Relaxed structures: Pt11In5

One point defect at a time was put into Pt11In5: Pt vacancy (site 1 of 7); Pt vacancy (site 3 of 7). The perfect cell has 32 atoms. Its lattice was held, and the atoms relaxed.

Pt11In5 (P2/m), relaxed in r2SCAN:
{"group": "P2/m", "cell": {"a": 5.694, "b": 4.076, "c": 11.398, "beta": 91.97}, "sites": [["In", "1g", 0.5, 0, 0.5], ["In", "2n", 0.2128, 0.5, 0.6392], ["In", "2n", 0.2567, 0.5, 0.1262], ["Pt", "1a", 0, 0, 0], ["Pt", "1c", 0, 0, 0.5], ["Pt", "1d", 0.5, 0, 0], ["Pt", "2m", 0.0201, 0, 0.247], ["Pt", "2m", 0.4839, 0, 0.7472], ["Pt", "2n", 0.2485, 0.5, 0.8798], ["Pt", "2n", 0.2747, 0.5, 0.3825]]}

Pt11In5 (P2/m), relaxed in PBEsol:
{"group": "P2/m", "cell": {"a": 5.663, "b": 4.052, "c": 11.339, "beta": 91.86}, "sites": [["In", "1g", 0.5, 0, 0.5], ["In", "2n", 0.2154, 0.5, 0.6383], ["In", "2n", 0.2565, 0.5, 0.1259], ["Pt", "1a", 0, 0, 0], ["Pt", "1c", 0, 0, 0.5], ["Pt", "1d", 0.5, 0, 0], ["Pt", "2m", 0.0188, 0, 0.2473], ["Pt", "2m", 0.485, 0, 0.7481], ["Pt", "2n", 0.2477, 0.5, 0.8794], ["Pt", "2n", 0.2729, 0.5, 0.3813]]}

A neutral Pt vacancy (site 1 of 7) in Pt11In5 (P2/m), 32-atom cell, relaxed in r2SCAN:
{"group": "C2/m", "cell": {"a": 11.387, "b": 8.152, "c": 12.564, "beta": 114.96}, "sites": [["In", "2c", 0, 0, 0.5], ["In", "2d", 0, 0.5, 0.5], ["In", "8j", 0.0589, 0.2381, 0.8805], ["In", "8j", 0.2111, 0.2496, 0.6393], ["Pt", "2b", 0, 0.5, 0], ["Pt", "4i", 0.1129, 0.5, 0.2442], ["Pt", "4i", 0.118, 0, 0.2458], ["Pt", "4i", 0.1262, 0, 0.747], ["Pt", "4i", 0.1303, 0.5, 0.7512], ["Pt", "4i", 0.2488, 0.5, 0.497], ["Pt", "4i", 0.2493, 0, 0.0009], ["Pt", "8j", 0.0552, 0.2507, 0.3811], ["Pt", "8j", 0.19, 0.2494, 0.121]]}

A neutral Pt vacancy (site 1 of 7) in Pt11In5 (P2/m), 32-atom cell, relaxed in PBEsol:
{"group": "C2/m", "cell": {"a": 11.326, "b": 8.104, "c": 12.508, "beta": 115.04}, "sites": [["In", "2c", 0, 0, 0.5], ["In", "2d", 0, 0.5, 0.5], ["In", "8j", 0.0584, 0.2372, 0.8811], ["In", "8j", 0.2091, 0.2495, 0.6381], ["Pt", "2b", 0, 0.5, 0], ["Pt", "4i", 0.1141, 0.5, 0.2443], ["Pt", "4i", 0.1197, 0, 0.2467], ["Pt", "4i", 0.126, 0, 0.7481], ["Pt", "4i", 0.1293, 0.5, 0.7519], ["Pt", "4i", 0.2488, 0.5, 0.4971], ["Pt", "4i", 0.2491, 0.5, 0.9984], ["Pt", "8j", 0.0554, 0.2506, 0.3795], ["Pt", "8j", 0.191, 0.2495, 0.1218]]}

A neutral Pt vacancy (site 3 of 7) in Pt11In5 (P2/m), 32-atom cell, relaxed in r2SCAN:
{"group": "C2/m", "cell": {"a": 11.387, "b": 8.152, "c": 12.564, "beta": 114.96}, "sites": [["In", "4i", 0.2492, 0, 0.4998], ["In", "8j", 0.0326, 0.2497, 0.3605], ["In", "8j", 0.1717, 0.2604, 0.1204], ["Pt", "2a", 0, 0, 0], ["Pt", "2c", 0, 0, 0.5], ["Pt", "2d", 0, 0.5, 0.5], ["Pt", "4i", 0.1099, 0.5, 0.2505], ["Pt", "4i", 0.113, 0, 0.2501], ["Pt", "4i", 0.1441, 0.5, 0.7574], ["Pt", "4i", 0.1442, 0, 0.7527], ["Pt", "4i", 0.2487, 0.5, 0.9997], ["Pt", "8j", 0.0726, 0.251, 0.8797], ["Pt", "8j", 0.2014, 0.2513, 0.6199]]}

A neutral Pt vacancy (site 3 of 7) in Pt11In5 (P2/m), 32-atom cell, relaxed in PBEsol:
{"group": "C2/m", "cell": {"a": 11.326, "b": 8.104, "c": 12.508, "beta": 115.04}, "sites": [["In", "4i", 0.2492, 0, 0.4998], ["In", "8j", 0.0346, 0.2497, 0.3616], ["In", "8j", 0.1713, 0.2614, 0.1198], ["Pt", "2a", 0, 0, 0], ["Pt", "2c", 0, 0, 0.5], ["Pt", "2d", 0, 0.5, 0.5], ["Pt", "4i", 0.1101, 0.5, 0.2502], ["Pt", "4i", 0.1133, 0, 0.2491], ["Pt", "4i", 0.143, 0, 0.7524], ["Pt", "4i", 0.1435, 0.5, 0.757], ["Pt", "4i", 0.2496, 0.5, 0.9991], ["Pt", "8j", 0.0729, 0.2508, 0.8789], ["Pt", "8j", 0.2012, 0.2512, 0.6213]]}
